Relaxed structures: ReSTe

Biaxial strain was applied to ReSTe in the (001) plane. Positive strain is tensile. The atoms and the rest of the lattice relaxed, so that the only stress is the imposed one.

ReSTe (F-43m), -0.75% biaxial strain in the (001) plane, relaxed in PBE (VASP):
{"group": "I-4m2", "cell": {"a": 7.146, "c": 10.242}, "sites": [["Re", "8i", 0, 0.1956, 0.0973], ["S", "8i", 0, 0.2601, 0.8725], ["Te", "8i", 0, 0.2532, 0.3708]]}

ReSTe (F-43m), +0.75% biaxial strain in the (001) plane, relaxed in PBE (VASP):
{"group": "I-4m2", "cell": {"a": 7.254, "c": 10.118}, "sites": [["Re", "8i", 0, 0.1946, 0.0978], ["S", "8i", 0, 0.2548, 0.8699], ["Te", "8i", 0, 0.258, 0.3737]]}

ReSTe (F-43m), +1.5% biaxial strain in the (001) plane, relaxed in PBE (VASP):
{"group": "I-4m2", "cell": {"a": 7.308, "c": 10.049}, "sites": [["Re", "8i", 0, 0.1941, 0.0981], ["S", "8i", 0, 0.2522, 0.8685], ["Te", "8i", 0, 0.2605, 0.3754]]}

ReSTe (F-43m), +1.5% biaxial strain in the (001) plane, other dimensions held, relaxed in PBE (VASP):
{"group": "I-4m2", "cell": {"a": 7.308, "c": 10.182}, "sites": [["Re", "8i", 0, 0.1941, 0.0976], ["S", "8i", 0, 0.2526, 0.8709], ["Te", "8i", 0, 0.2596, 0.3731]]}
